Relaxed structures: In2Ga3As5

Films of In2Ga3As5 with (100) faces were cut to different thicknesses. Each has the bulk's composition, and bare surfaces. Indices refer to the conventional cell of the ordered crystal (I-4m2). On the cubic axes of the simpler crystal in which Ga and In aren't told apart, (100) is of the type {110}. The in-plane lattice was held at the bulk's, and all atoms relaxed.

In2Ga3As5 (I-4m2), relaxed in PBEsol:
{"group": "I-4m2", "cell": {"a": 4.119, "c": 29.226}, "sites": [["As", "2d", 0, 0.5, 0.75], ["As", "4f", 0, 0.5, 0.1562], ["As", "4f", 0, 0.5, 0.5467], ["Ga", "2a", 0, 0, 0], ["Ga", "4e", 0, 0, 0.2029], ["In", "4e", 0, 0, 0.3985]]}

The (100) surface of In2Ga3As5 (I-4m2), 4.1 Å film, relaxed in PBEsol:
20
Lattice="4.1195 0 0 0 29.2261 0 0 0 15.0597" pbc="T T F"
As 0 4.308 5.959
As 0 27.646 5.977
As 0 9.975 6.298
As 0 15.736 6.467
As 0 21.614 6.496
In 2.06 3.165 7.022
In 2.06 26.533 7.073
Ga 2.06 8.96 7.188
Ga 2.06 14.805 7.464
Ga 2.06 20.694 7.487
Ga 0 0.192 7.596
Ga 0 6.081 7.572
Ga 0 23.573 7.871
In 0 11.92 7.987
In 0 17.778 8.038
As 2.06 1.123 8.593
As 2.06 7.001 8.563
As 2.06 24.588 8.762
As 2.06 13.033 9.083
As 2.06 18.921 9.1

The (100) surface of In2Ga3As5 (I-4m2), 6.2 Å film, relaxed in PBEsol:
30
Lattice="4.1195 0 0 0 29.2261 0 0 0 17.1195" pbc="T T F"
As 0 10.074 6.206
As 0 15.966 6.205
As 0 4.642 6.278
As 0 21.93 6.324
As 0 27.937 6.279
In 2.06 26.489 6.848
In 2.06 3.194 6.85
Ga 2.06 8.919 6.899
Ga 2.06 14.809 6.896
Ga 2.06 20.731 6.93
As 2.06 1.18 8.56
Ga 0 5.662 8.56
As 2.06 7.109 8.56
In 0 11.351 8.56
As 2.06 13.009 8.56
In 0 17.243 8.56
As 2.06 18.898 8.56
Ga 0 23.041 8.56
As 2.06 24.476 8.56
Ga 0 28.962 8.56
Ga 2.06 8.919 10.221
Ga 2.06 14.809 10.224
Ga 2.06 20.731 10.19
In 2.06 3.194 10.269
In 2.06 26.489 10.271
As 0 4.642 10.841
As 0 21.93 10.795
As 0 27.937 10.841
As 0 10.074 10.914
As 0 15.966 10.914

The (100) surface of In2Ga3As5 (I-4m2), 8.2 Å film, relaxed in PBEsol:
40
Lattice="4.1195 0 0 0 29.2261 0 0 0 19.1792" pbc="T T F"
As 0 10.068 6.211
As 0 15.944 6.208
As 0 27.916 6.197
As 0 4.67 6.252
As 0 21.899 6.315
In 2.06 26.548 6.942
In 2.06 3.288 6.98
Ga 2.06 8.981 7.019
Ga 2.06 14.868 7.029
Ga 2.06 20.776 7.052
Ga 0 5.79 8.438
In 0 11.497 8.437
In 0 17.375 8.434
Ga 0 23.154 8.436
Ga 0 29.069 8.365
As 2.06 1.227 8.554
As 2.06 24.537 8.572
As 2.06 7.181 8.654
As 2.06 13.104 8.702
As 2.06 18.982 8.676
As 0 4.369 10.503
As 0 21.794 10.525
As 0 27.717 10.478
As 0 9.923 10.608
As 0 15.84 10.625
In 2.06 2.762 10.745
Ga 2.06 8.54 10.743
Ga 2.06 20.403 10.741
In 2.06 26.11 10.742
Ga 2.06 14.456 10.814
Ga 0 6.163 12.127
Ga 0 0.255 12.15
In 0 11.935 12.237
In 0 17.901 12.199
Ga 0 23.594 12.16
As 2.06 7.286 12.864
As 2.06 19.283 12.927
As 2.06 1.331 12.971
As 2.06 13.303 12.983
As 2.06 24.681 12.968
